Relaxed structures: InTe2

Biaxial strain was applied to InTe2 in the (001) plane. Positive strain is tensile. The atoms and the rest of the lattice relaxed, so that the only stress is the imposed one.

InTe2 (P-3m1), relaxed in PBE (GPAW):
{"group": "P-3m1", "cell": {"a": 4.383, "c": 5.554}, "sites": [["In", "1b", 0, 0, 0.5], ["Te", "2d", "1/3", "2/3", 0.7978]]}

InTe2 (P-3m1), -2% biaxial strain in the (001) plane, relaxed in PBE (GPAW):
{"group": "P-3m1", "cell": {"a": 4.295, "c": 5.685}, "sites": [["In", "1b", 0, 0, 0.5], ["Te", "2d", "1/3", "2/3", 0.7978]]}

InTe2 (P-3m1), -1% biaxial strain in the (001) plane, relaxed in PBE (GPAW):
{"group": "C2/m", "cell": {"a": 7.516, "b": 4.339, "c": 5.619, "beta": 90.01}, "sites": [["In", "2d", 0, 0.5, 0.5], ["Te", "4i", 0.1666, 0, 0.2023]]}

InTe2 (P-3m1), +1% biaxial strain in the (001) plane, relaxed in PBE (GPAW):
{"group": "P-3m1", "cell": {"a": 4.427, "c": 5.491}, "sites": [["In", "1b", 0, 0, 0.5], ["Te", "2d", "1/3", "2/3", 0.7978]]}

InTe2 (P-3m1), +2% biaxial strain in the (001) plane, relaxed in PBE (GPAW):
{"group": "C2/m", "cell": {"a": 7.743, "b": 4.47, "c": 5.427, "beta": 90.01}, "sites": [["In", "2b", 0, 0.5, 0], ["Te", "4i", 0.1667, 0, 0.2978]]}

InTe2 (P-3m1), +2% biaxial strain in the (001) plane, other dimensions held, relaxed in PBE (GPAW):
{"group": "C2/m", "cell": {"a": 7.743, "b": 4.47, "c": 5.555, "beta": 90.01}, "sites": [["In", "2b", 0, 0.5, 0], ["Te", "4i", 0.1667, 0, 0.2956]]}
